Relaxed structures: Ga3AlP4

One point defect at a time was put into Ga3AlP4: Al vacancy; Al-on-P antisite (site 1 of 4); P interstitial. The perfect cell has 32 atoms. Its lattice was held, and the atoms relaxed.

A neutral Al vacancy in Ga3AlP4 (P-1), 32-atom cell, spin-polarized, relaxed in r2SCAN:
31
Lattice="0.5812 3.8485 -6.6336 -0.5782 3.8514 6.6355 12.8693 -1.9199 0.0058" pbc="T T T"
Ga 11.288 1.881 -5.731
P 5.779 3.851 -5.084
Al 4.876 1.915 -4.024
P 12.03 2.002 -3.446
P 1.378 3.845 -3.224
Al 8.467 3.846 -2.545
Ga 11.604 0.007 -2.339
Ga 10.97 3.856 -2.329
P 5.53 1.922 -1.736
P 5.52 5.781 -1.732
P 7.709 1.806 -1.606
Ga 2.057 3.857 -0.93
Ga 4.513 0.007 -0.738
Ga 4.521 3.843 -0.72
P 11.773 3.856 -0.093
P 11.727 0.007 -0.021
P 1.086 1.926 0.095
P 1.096 5.775 0.103
Ga 8.251 1.986 0.683
Ga 8.253 5.726 0.694
Ga 10.706 1.981 0.903
P 5.26 3.856 1.56
P 7.406 0.006 1.744
P 7.427 3.849 1.883
Ga 1.787 1.928 2.388
Ga 1.791 5.776 2.381
Al 4.303 1.94 2.605
P 11.446 1.862 3.189
P 0.794 3.858 3.41
P 7.117 2.032 5.033
Ga 1.472 3.844 5.703

A neutral Al vacancy in Ga3AlP4 (P-1), 32-atom cell, spin-polarized, relaxed in PBEsol:
31
Lattice="0.5776 3.8355 -6.6163 -0.5773 3.8359 6.6165 12.8442 -1.9173 0.0083" pbc="T T T"
Ga 11.257 1.867 -5.718
P 5.771 3.834 -5.072
Al 4.858 1.907 -4.012
P 11.998 2 -3.44
P 1.372 3.829 -3.213
Al 8.432 3.835 -2.523
Ga 11.595 0.003 -2.331
Ga 10.935 3.838 -2.317
P 5.523 1.908 -1.729
P 5.512 5.761 -1.725
P 7.703 1.761 -1.619
Ga 2.056 3.841 -0.928
Ga 4.499 0.005 -0.735
Ga 4.517 3.829 -0.717
P 11.751 3.836 -0.092
P 11.701 0.002 -0.012
P 1.086 1.918 0.096
P 1.098 5.752 0.103
Ga 8.227 1.982 0.677
Ga 8.225 5.693 0.679
Ga 10.678 1.97 0.9
P 5.254 3.838 1.558
P 7.402 0.002 1.741
P 7.419 3.835 1.912
Ga 1.78 1.918 2.383
Ga 1.779 5.753 2.376
Al 4.29 1.93 2.6
P 11.418 1.841 3.177
P 0.79 3.842 3.402
P 7.115 2.071 4.997
Ga 1.467 3.83 5.687

A neutral Al vacancy in Ga3AlP4 (P-1), 32-atom cell, spin-polarized, relaxed in r2SCAN+D4:
31
Lattice="0.5737 3.834 -6.608 -0.5742 3.8313 6.6064 12.8238 -1.9173 0.0138" pbc="T T T"
Ga 11.242 1.869 -5.701
P 5.752 3.832 -5.063
Al 4.851 1.905 -4.005
P 11.977 1.989 -3.425
P 1.367 3.827 -3.21
Al 8.434 3.833 -2.529
Ga 11.542 0.002 -2.323
Ga 10.925 3.833 -2.313
P 5.512 1.908 -1.726
P 5.502 5.755 -1.725
P 7.687 1.791 -1.601
Ga 2.052 3.839 -0.928
Ga 4.494 0.003 -0.734
Ga 4.507 3.827 -0.718
P 11.73 3.832 -0.087
P 11.682 -0.001 -0.012
P 1.082 1.917 0.095
P 1.093 5.748 0.101
Ga 8.225 1.968 0.687
Ga 8.222 5.696 0.685
Ga 10.668 1.964 0.907
P 5.242 3.833 1.556
P 7.381 0 1.741
P 7.404 3.831 1.883
Ga 1.778 1.917 2.379
Ga 1.781 5.747 2.371
Al 4.284 1.928 2.598
P 11.4 1.844 3.183
P 0.788 3.839 3.396
P 7.105 2.038 5.005
Ga 1.469 3.825 5.678

A neutral Al-on-P antisite (site 1 of 4) in Ga3AlP4 (P-1), 32-atom cell, relaxed in r2SCAN:
32
Lattice="0.5812 3.8485 -6.6336 -0.5782 3.8514 6.6355 12.8693 -1.9199 0.0058" pbc="T T T"
Ga 11.451 1.922 -5.635
P 5.765 3.852 -5.085
Al 4.857 1.918 -4.042
P 12.178 1.928 -3.387
P 1.482 3.852 -3.22
Al 8.708 3.729 -2.664
Ga 11.154 0.037 -2.401
Ga 11.166 3.822 -2.39
P 5.444 1.926 -1.738
P 5.317 5.773 -1.739
P 7.635 1.929 -1.532
Ga 2.017 3.826 -0.91
Ga 4.426 0.018 -0.718
Ga 4.44 3.831 -0.704
P 11.722 0.002 -0.096
P 11.771 3.856 -0.089
P 1.034 1.927 0.099
P 1.098 5.774 0.104
Ga 8.385 1.931 0.73
Ga 8.451 5.779 0.845
Ga 10.828 1.935 0.948
P 5.202 3.85 1.553
P 7.378 0.015 1.725
P 7.388 3.845 1.728
Ga 1.776 1.943 2.347
Ga 1.795 5.76 2.38
Al 4.242 1.934 2.589
P 11.485 1.931 3.232
P 0.812 3.849 3.404
Al 8.127 3.98 3.97
Al 7.01 1.933 5.116
Ga 1.415 3.875 5.706

A neutral Al-on-P antisite (site 1 of 4) in Ga3AlP4 (P-1), 32-atom cell, relaxed in PBEsol:
32
Lattice="0.5776 3.8355 -6.6163 -0.5773 3.8359 6.6165 12.8442 -1.9173 0.0083" pbc="T T T"
Ga 11.429 1.911 -5.612
P 5.747 3.837 -5.076
Al 4.842 1.909 -4.031
P 12.158 1.918 -3.374
P 1.489 3.839 -3.211
Al 8.692 3.709 -2.66
Ga 11.136 0.035 -2.394
Ga 11.146 3.802 -2.382
P 5.424 1.917 -1.731
P 5.306 5.75 -1.73
P 7.613 1.92 -1.525
Ga 2.011 3.811 -0.905
Ga 4.412 0.016 -0.717
Ga 4.427 3.815 -0.701
P 11.691 -0.004 -0.095
P 11.741 3.838 -0.087
P 1.029 1.919 0.099
P 1.093 5.752 0.102
Ga 8.369 1.921 0.726
Ga 10.804 1.924 0.946
Ga 8.437 5.756 0.852
P 5.192 3.833 1.545
P 7.362 0.014 1.716
P 7.375 3.827 1.719
Ga 1.771 1.937 2.338
Ga 1.787 5.736 2.37
Al 4.232 1.926 2.583
P 11.457 1.919 3.224
P 0.809 3.833 3.394
Al 8.114 3.966 3.958
Al 7.008 1.922 5.106
Ga 1.409 3.86 5.689

A neutral Al-on-P antisite (site 1 of 4) in Ga3AlP4 (P-1), 32-atom cell, relaxed in r2SCAN+D4:
32
Lattice="0.5737 3.834 -6.608 -0.5742 3.8313 6.6064 12.8238 -1.9173 0.0138" pbc="T T T"
Ga 11.406 1.909 -5.605
P 5.738 3.834 -5.064
Al 4.834 1.909 -4.023
P 12.132 1.915 -3.366
P 1.476 3.837 -3.208
Al 8.676 3.71 -2.65
Ga 11.112 0.031 -2.384
Ga 11.123 3.8 -2.374
P 5.42 1.915 -1.729
P 5.294 5.746 -1.732
P 7.605 1.917 -1.522
Ga 2.008 3.809 -0.906
Ga 4.407 0.017 -0.712
Ga 4.421 3.812 -0.7
P 11.678 -0.005 -0.089
P 11.725 3.833 -0.083
P 1.029 1.918 0.098
P 1.092 5.748 0.101
Ga 8.355 1.918 0.73
Ga 8.421 5.748 0.843
Ga 10.787 1.921 0.95
P 5.182 3.83 1.546
P 7.353 0.011 1.721
P 7.361 3.823 1.722
Ga 1.771 1.933 2.336
Ga 1.788 5.733 2.368
Al 4.225 1.922 2.579
P 11.443 1.915 3.224
P 0.81 3.83 3.389
Al 8.1 3.957 3.956
Al 6.988 1.918 5.099
Ga 1.411 3.855 5.681

A neutral P interstitial in Ga3AlP4 (P-1), 32-atom cell, spin-polarized, relaxed in r2SCAN:
33
Lattice="0.5812 3.8485 -6.6336 -0.5782 3.8514 6.6355 12.8693 -1.9199 0.0058" pbc="T T T"
Ga 11.43 1.942 -5.728
Al 5.313 1.943 -4.04
P 12.021 1.858 -3.42
P 1.342 3.855 -3.136
Al 8.492 3.793 -2.658
Ga 10.929 3.716 -2.44
Ga 11.082 -0.04 -2.335
P 5.47 5.825 -1.767
P 5.446 1.94 -1.706
P 7.647 1.857 -1.6
Ga 4.431 -0.008 -0.757
Ga 2.078 3.877 -0.812
Ga 4.564 3.926 -0.671
P 11.599 3.81 -0.179
P 11.88 -0.036 -0.102
P 1.178 1.902 0.141
P 0.894 5.786 0.053
Ga 8.488 1.742 0.604
Ga 8.438 5.795 0.656
Ga 10.861 1.82 0.903
P 5.14 0.139 1.522
P 5.635 3.901 1.54
P 7.794 3.731 1.639
P 7.352 -0.033 1.675
P 3.031 4.5 1.89
Ga 1.76 1.914 2.445
Ga 1.215 5.737 2.383
Al 4.284 2.175 2.575
P 11.27 1.815 3.248
P 0.558 3.757 3.46
Al 8.061 3.812 3.998
P 7.092 1.909 5.034
Ga 1.398 3.82 5.693

A neutral P interstitial in Ga3AlP4 (P-1), 32-atom cell, spin-polarized, relaxed in PBEsol:
33
Lattice="0.5776 3.8355 -6.6163 -0.5773 3.8359 6.6165 12.8442 -1.9173 0.0083" pbc="T T T"
Ga 11.41 1.94 -5.711
Al 5.262 1.942 -4.039
P 12.004 1.835 -3.414
P 1.347 3.85 -3.101
Al 8.464 3.772 -2.66
Ga 10.904 3.684 -2.44
Ga 11.065 -0.045 -2.32
P 5.458 5.81 -1.752
P 5.397 1.934 -1.7
P 7.605 1.843 -1.613
Ga 4.406 -0.012 -0.752
Ga 2.077 3.871 -0.781
Ga 4.562 3.924 -0.645
P 11.567 3.796 -0.18
P 11.869 -0.036 -0.099
P 0.889 5.768 0.068
P 1.188 1.891 0.152
Ga 8.474 1.702 0.575
Ga 8.422 5.778 0.653
Ga 10.844 1.811 0.904
P 5.101 0.158 1.518
P 5.651 3.895 1.546
P 7.813 3.701 1.618
P 7.316 -0.04 1.665
P 3.022 4.42 1.821
Ga 1.245 5.727 2.393
Ga 1.758 1.904 2.452
Al 4.276 2.197 2.58
P 11.244 1.803 3.243
P 0.567 3.748 3.448
Al 8.046 3.798 3.975
P 7.083 1.902 5.02
Ga 1.391 3.797 5.676

A neutral P interstitial in Ga3AlP4 (P-1), 32-atom cell, spin-polarized, relaxed in r2SCAN+D4:
33
Lattice="0.5737 3.834 -6.608 -0.5742 3.8313 6.6064 12.8238 -1.9173 0.0138" pbc="T T T"
Ga 11.386 1.934 -5.7
Al 5.286 1.938 -4.02
P 11.977 1.842 -3.402
P 1.337 3.838 -3.119
Al 8.455 3.773 -2.647
Ga 10.882 3.689 -2.427
Ga 11.042 -0.044 -2.316
P 5.447 5.798 -1.759
P 5.415 1.931 -1.693
P 7.612 1.846 -1.593
Ga 4.409 -0.012 -0.751
Ga 2.071 3.86 -0.807
Ga 4.546 3.911 -0.661
P 11.551 3.787 -0.175
P 11.843 -0.04 -0.095
P 1.18 1.891 0.142
P 0.885 5.759 0.051
Ga 8.459 1.724 0.599
Ga 8.408 5.771 0.654
Ga 10.822 1.805 0.905
P 5.112 0.141 1.519
P 5.625 3.885 1.538
P 7.778 3.71 1.632
P 7.32 -0.036 1.671
P 3.022 4.467 1.875
Ga 1.756 1.9 2.438
Ga 1.213 5.709 2.372
Al 4.268 2.171 2.567
P 11.225 1.799 3.241
P 0.554 3.736 3.444
Al 8.035 3.792 3.983
P 7.07 1.897 5.016
Ga 1.394 3.795 5.666
